Relaxed structures: HfSSe

Biaxial strain was applied to HfSSe in the (0001) plane. Positive strain is tensile. The atoms and the rest of the lattice relaxed, so that the only stress is the imposed one.

HfSSe (P3m1), -3% biaxial strain in the (0001) plane, relaxed in PBE+D3(BJ) (GPAW):
{"group": "P3m1", "cell": {"a": 3.55, "c": 5.975}, "sites": [["Hf", "1c", "2/3", "1/3", 0.012], ["S", "1a", 0, 0, 0.2567], ["Se", "1b", "1/3", "2/3", 0.7313]]}

HfSSe (P3m1), -1.5% biaxial strain in the (0001) plane, relaxed in PBE+D3(BJ) (GPAW):
{"group": "P3m1", "cell": {"a": 3.605, "c": 5.946}, "sites": [["Hf", "1c", "2/3", "1/3", 0.0123], ["S", "1a", 0, 0, 0.2538], ["Se", "1b", "1/3", "2/3", 0.7339]]}

HfSSe (P3m1), +3% biaxial strain in the (0001) plane, relaxed in PBE+D3(BJ) (GPAW):
{"group": "P3m1", "cell": {"a": 3.77, "c": 5.835}, "sites": [["Hf", "1c", "2/3", "1/3", 0.0135], ["S", "1a", 0, 0, 0.2452], ["Se", "1b", "1/3", "2/3", 0.7412]]}

HfSSe (P3m1), +3% biaxial strain in the (0001) plane, other dimensions held, relaxed in PBE+D3(BJ) (GPAW):
{"group": "P3m1", "cell": {"a": 3.77, "c": 5.912}, "sites": [["Hf", "1c", "2/3", "1/3", 0.0134], ["S", "1a", 0, 0, 0.2425], ["Se", "1b", "1/3", "2/3", 0.7441]]}
